Relaxed structures: Hf2Au3

The outermost plane of Au on both faces of a (110) film of Hf2Au3 was replaced by Cu, Ag or Hg. The film has 15 atoms in its cell. They relaxed, at the in-plane lattice that an earlier step gave it.

A (110) film of Hf2Au3, about 7 Å thick, relaxed in PBEsol:
15
Lattice="8.0561 0.0003 0 -1.4893 4.6664 0 0 0 17.8985" pbc="T T F"
Au 4.403 1.405 6.412
Au 2.164 3.261 6.412
Hf 1.61 0.514 6.521
Hf 4.957 4.153 6.521
Au -0.745 2.333 6.783
Au 0 0 8.949
Au 2.905 0.927 8.949
Hf 5.658 1.806 8.949
Hf 0.909 2.861 8.949
Au 3.662 3.74 8.949
Au -0.745 2.333 11.116
Hf 1.61 0.514 11.377
Hf 4.957 4.153 11.377
Au 4.403 1.405 11.487
Au 2.164 3.261 11.487

A (110) film of Hf2Au3, about 7 Å thick, relaxed in r2SCAN:
15
Lattice="8.0561 0.0003 0 -1.4893 4.6664 0 0 0 17.8985" pbc="T T F"
Au 4.411 1.408 6.361
Au 2.156 3.259 6.361
Hf 1.605 0.512 6.483
Hf 4.962 4.154 6.483
Au -0.745 2.333 6.773
Au 0 0 8.949
Au 2.896 0.924 8.949
Hf 5.65 1.803 8.949
Hf 0.917 2.864 8.949
Au 3.671 3.742 8.949
Au -0.745 2.333 11.125
Hf 1.605 0.512 11.415
Hf 4.962 4.154 11.415
Au 4.411 1.408 11.537
Au 2.156 3.259 11.537

A (110) film of Hf2Au3, about 7 Å thick, with Cu for the outermost Au, spin-polarized, relaxed in PBEsol:
15
Lattice="8.0561 0.0003 0 -1.4893 4.6664 0 0 0 18.075" pbc="T T F"
Hf 1.596 0.509 6.657
Cu 4.27 1.363 6.67
Cu 2.296 3.304 6.67
Hf 4.971 4.157 6.657
Au -0.745 2.333 6.864
Au 0 0 9.037
Au 2.928 0.935 9.037
Hf 5.649 1.803 9.037
Hf 0.918 2.864 9.037
Au 3.639 3.732 9.037
Au -0.745 2.333 11.211
Hf 1.596 0.509 11.418
Cu 4.27 1.363 11.405
Cu 2.296 3.304 11.405
Hf 4.971 4.157 11.418

A (110) film of Hf2Au3, about 7 Å thick, with Cu for the outermost Au, spin-polarized, relaxed in r2SCAN (doubtful):
15
Lattice="8.0561 0.0003 0 -1.4893 4.6664 0 0 0 18.075" pbc="T T F"
Hf 1.593 0.508 6.615
Cu 4.268 1.362 6.641
Cu 2.299 3.304 6.641
Hf 4.974 4.158 6.615
Au -0.745 2.333 6.882
Au 0 0 9.037
Au 2.916 0.931 9.037
Hf 5.642 1.801 9.037
Hf 0.925 2.866 9.037
Au 3.651 3.736 9.037
Au -0.745 2.333 11.193
Cu 4.268 1.362 11.434
Cu 2.299 3.304 11.434
Hf 1.593 0.508 11.46
Hf 4.974 4.158 11.46

A (110) film of Hf2Au3, about 7 Å thick, with Ag for the outermost Au, relaxed in PBEsol:
15
Lattice="8.0561 0.0003 0 -1.4893 4.6664 0 0 0 18.075" pbc="T T F"
Ag 4.337 1.384 6.444
Ag 2.23 3.283 6.444
Hf 1.506 0.481 6.647
Hf 5.061 4.186 6.647
Au -0.745 2.333 6.841
Au 0 0 9.037
Au 2.918 0.931 9.037
Hf 5.653 1.804 9.037
Hf 0.914 2.863 9.037
Au 3.649 3.735 9.037
Au -0.745 2.333 11.234
Hf 1.506 0.481 11.428
Hf 5.061 4.186 11.428
Ag 4.337 1.384 11.631
Ag 2.23 3.283 11.631

A (110) film of Hf2Au3, about 7 Å thick, with Ag for the outermost Au, relaxed in r2SCAN:
15
Lattice="8.0561 0.0003 0 -1.4893 4.6664 0 0 0 18.075" pbc="T T F"
Ag 4.339 1.385 6.382
Ag 2.228 3.282 6.382
Hf 1.498 0.478 6.603
Hf 5.069 4.189 6.603
Au -0.745 2.333 6.827
Au 0 0 9.037
Au 2.906 0.927 9.037
Hf 5.64 1.8 9.037
Hf 0.926 2.866 9.037
Au 3.661 3.739 9.037
Au -0.745 2.333 11.248
Hf 1.498 0.478 11.472
Hf 5.069 4.189 11.472
Ag 4.339 1.385 11.693
Ag 2.228 3.282 11.693

A (110) film of Hf2Au3, about 7 Å thick, with Hg for the outermost Au, relaxed in PBEsol:
15
Lattice="8.0561 0.0003 0 -1.4893 4.6664 0 0 0 18.075" pbc="T T F"
Hg 4.369 1.394 6.162
Hg 2.197 3.272 6.162
Hf 1.515 0.483 6.713
Hf 5.052 4.183 6.713
Au -0.745 2.333 6.758
Au 0 0 9.037
Au 2.975 0.949 9.037
Hf 5.688 1.815 9.037
Hf 0.879 2.851 9.037
Au 3.592 3.717 9.037
Au -0.745 2.333 11.317
Hf 1.515 0.483 11.362
Hf 5.052 4.183 11.362
Hg 4.369 1.394 11.913
Hg 2.197 3.272 11.913

A (110) film of Hf2Au3, about 7 Å thick, with Hg for the outermost Au, relaxed in r2SCAN:
15
Lattice="8.0561 0.0003 0 -1.4893 4.6664 0 0 0 18.075" pbc="T T F"
Hg 4.374 1.396 6.053
Hg 2.193 3.271 6.053
Hf 1.511 0.482 6.631
Hf 5.056 4.184 6.631
Au -0.745 2.333 6.85
Au 0 0 9.037
Au 2.93 0.935 9.037
Hf 5.639 1.8 9.037
Hf 0.927 2.867 9.037
Au 3.637 3.732 9.037
Au -0.745 2.333 11.225
Hf 1.511 0.482 11.444
Hf 5.056 4.184 11.444
Hg 4.374 1.396 12.022
Hg 2.193 3.271 12.022
